Relaxed structures: BaSrTe2

One point defect at a time was put into BaSrTe2: Te vacancy; Ba interstitial; Cu interstitial. The perfect cell has 28 atoms. Its lattice was held, and the atoms relaxed.

BaSrTe2 (R-3m), relaxed in r2SCAN+rVV10:
{"group": "R-3m", "cell": {"a": 4.836, "c": 23.715}, "sites": [["Ba", "3a", 0, 0, 0], ["Sr", "3b", 0, 0, 0.5], ["Te", "6c", 0, 0, 0.2457]]}

A neutral Te vacancy in BaSrTe2 (R-3m), 28-atom cell, spin-polarized, relaxed in r2SCAN:
{"group": "R3", "cell": {"a": 12.875, "c": 23.863}, "sites": [["Ba", "3a", 0, 0, 0.9998], ["Ba", "9b", 0.048, 0.8104, 0.6668], ["Ba", "9b", 0.1401, 0.4248, 0.0009], ["Sr", "3a", 0, 0, 0.5003], ["Sr", "9b", 0.0488, 0.8032, 0.1647], ["Sr", "9b", 0.143, 0.429, 0.5002], ["Te", "3a", 0, 0, 0.7546], ["Te", "9b", 0.0486, 0.8116, 0.42], ["Te", "9b", 0.0486, 0.8086, 0.9124], ["Te", "9b", 0.1424, 0.4264, 0.2457], ["Te", "9b", 0.144, 0.4309, 0.7558]]}

A neutral Te vacancy in BaSrTe2 (R-3m), 28-atom cell, spin-polarized, relaxed in PBEsol:
{"group": "R3", "cell": {"a": 12.672, "c": 23.47}, "sites": [["Ba", "3a", 0, 0, 0.9996], ["Ba", "9b", 0.0478, 0.8105, 0.6668], ["Ba", "9b", 0.1392, 0.4235, 0.0013], ["Sr", "3a", 0, 0, 0.5004], ["Sr", "9b", 0.0489, 0.8028, 0.1647], ["Sr", "9b", 0.1431, 0.4293, 0.5002], ["Te", "3a", 0, 0, 0.7545], ["Te", "9b", 0.0487, 0.812, 0.4197], ["Te", "9b", 0.0487, 0.8085, 0.9124], ["Te", "9b", 0.1423, 0.4262, 0.2459], ["Te", "9b", 0.1443, 0.4311, 0.7557]]}

A neutral Te vacancy in BaSrTe2 (R-3m), 28-atom cell, spin-polarized, relaxed in r2SCAN+rVV10:
{"group": "R3", "cell": {"a": 12.794, "c": 23.715}, "sites": [["Ba", "3a", 0, 0, 0.9997], ["Ba", "9b", 0.0482, 0.8105, 0.6668], ["Ba", "9b", 0.1406, 0.4255, 0.0008], ["Sr", "3a", 0, 0, 0.5003], ["Sr", "9b", 0.0485, 0.804, 0.165], ["Sr", "9b", 0.1431, 0.4289, 0.5001], ["Te", "3a", 0, 0, 0.7547], ["Te", "9b", 0.0483, 0.8113, 0.4201], ["Te", "9b", 0.0487, 0.8087, 0.9123], ["Te", "9b", 0.1425, 0.4265, 0.2457], ["Te", "9b", 0.1436, 0.4307, 0.7556]]}

A neutral Ba interstitial in BaSrTe2 (R-3m), 28-atom cell, relaxed in r2SCAN:
{"group": "R3", "cell": {"a": 12.875, "c": 23.863}, "sites": [["Ba", "3a", 0, 0, 0.4252], ["Ba", "3a", 0, 0, 0.9101], ["Ba", "9b", 0.0594, 0.602, 0.7609], ["Ba", "9b", 0.1425, 0.4293, 0.4246], ["Sr", "3a", 0, 0, 0.0499], ["Sr", "9b", 0.0407, 0.8076, 0.5927], ["Sr", "9b", 0.1447, 0.4277, 0.923], ["Te", "3a", 0, 0, 0.1786], ["Te", "3a", 0, 0, 0.6716], ["Te", "9b", 0.0472, 0.8014, 0.8436], ["Te", "9b", 0.0529, 0.818, 0.3348], ["Te", "9b", 0.1395, 0.434, 0.1815], ["Te", "9b", 0.1398, 0.422, 0.6701]]}

A neutral Ba interstitial in BaSrTe2 (R-3m), 28-atom cell, relaxed in PBEsol:
{"group": "R3", "cell": {"a": 12.672, "c": 23.47}, "sites": [["Ba", "3a", 0, 0, 0.4254], ["Ba", "3a", 0, 0, 0.9107], ["Ba", "9b", 0.0605, 0.6019, 0.7606], ["Ba", "9b", 0.1428, 0.4294, 0.4247], ["Sr", "3a", 0, 0, 0.0498], ["Sr", "9b", 0.04, 0.807, 0.5926], ["Sr", "9b", 0.1448, 0.4274, 0.923], ["Te", "3a", 0, 0, 0.1791], ["Te", "3a", 0, 0, 0.6717], ["Te", "9b", 0.0471, 0.8013, 0.8434], ["Te", "9b", 0.0531, 0.8185, 0.335], ["Te", "9b", 0.1392, 0.434, 0.1814], ["Te", "9b", 0.1394, 0.4208, 0.6699]]}

A neutral Ba interstitial in BaSrTe2 (R-3m), 28-atom cell, relaxed in r2SCAN+rVV10:
{"group": "R3", "cell": {"a": 12.794, "c": 23.715}, "sites": [["Ba", "3a", 0, 0, 0.4253], ["Ba", "3a", 0, 0, 0.9105], ["Ba", "9b", 0.0604, 0.602, 0.7607], ["Ba", "9b", 0.1429, 0.4294, 0.4247], ["Sr", "3a", 0, 0, 0.0498], ["Sr", "9b", 0.0404, 0.8073, 0.5926], ["Sr", "9b", 0.1446, 0.4276, 0.923], ["Te", "3a", 0, 0, 0.1788], ["Te", "3a", 0, 0, 0.6716], ["Te", "9b", 0.0474, 0.8013, 0.8436], ["Te", "9b", 0.0528, 0.8181, 0.3348], ["Te", "9b", 0.1393, 0.434, 0.1815], ["Te", "9b", 0.1396, 0.4212, 0.67]]}

A neutral Cu interstitial in BaSrTe2 (R-3m), 28-atom cell, relaxed in r2SCAN:
{"group": "R3", "cell": {"a": 12.875, "c": 23.863}, "sites": [["Ba", "3a", 0, 0, 0.6982], ["Ba", "9b", 0.0474, 0.8085, 0.3748], ["Ba", "9b", 0.145, 0.4261, 0.7052], ["Cu", "3a", 0, 0, 0.8338], ["Sr", "3a", 0, 0, 0.2073], ["Sr", "9b", 0.0531, 0.799, 0.8749], ["Sr", "9b", 0.1379, 0.4275, 0.2061], ["Te", "3a", 0, 0, 0.4619], ["Te", "3a", 0, 0, 0.9464], ["Te", "9b", 0.0442, 0.8066, 0.6173], ["Te", "9b", 0.0529, 0.8161, 0.1265], ["Te", "9b", 0.1421, 0.4305, 0.954], ["Te", "9b", 0.1553, 0.4442, 0.4624]]}

A neutral Cu interstitial in BaSrTe2 (R-3m), 28-atom cell, relaxed in PBEsol:
{"group": "R3", "cell": {"a": 12.672, "c": 23.47}, "sites": [["Ba", "3a", 0, 0, 0.6979], ["Ba", "9b", 0.0472, 0.8083, 0.375], ["Ba", "9b", 0.1452, 0.4259, 0.7052], ["Cu", "3a", 0, 0, 0.8333], ["Sr", "3a", 0, 0, 0.2075], ["Sr", "9b", 0.0536, 0.7991, 0.8749], ["Sr", "9b", 0.1374, 0.4273, 0.2061], ["Te", "3a", 0, 0, 0.4619], ["Te", "3a", 0, 0, 0.9466], ["Te", "9b", 0.0437, 0.8063, 0.6173], ["Te", "9b", 0.0533, 0.8167, 0.1263], ["Te", "9b", 0.1421, 0.4307, 0.9545], ["Te", "9b", 0.1558, 0.4445, 0.4622]]}

A neutral Cu interstitial in BaSrTe2 (R-3m), 28-atom cell, relaxed in r2SCAN+rVV10:
{"group": "R3", "cell": {"a": 12.794, "c": 23.715}, "sites": [["Ba", "3a", 0, 0, 0.6981], ["Ba", "9b", 0.0474, 0.8085, 0.3749], ["Ba", "9b", 0.145, 0.426, 0.7052], ["Cu", "3a", 0, 0, 0.8337], ["Sr", "3a", 0, 0, 0.2074], ["Sr", "9b", 0.0533, 0.7991, 0.8749], ["Sr", "9b", 0.1377, 0.4275, 0.206], ["Te", "3a", 0, 0, 0.462], ["Te", "3a", 0, 0, 0.9466], ["Te", "9b", 0.044, 0.8065, 0.6173], ["Te", "9b", 0.053, 0.8163, 0.1265], ["Te", "9b", 0.1421, 0.4306, 0.9541], ["Te", "9b", 0.1552, 0.4439, 0.4623]]}
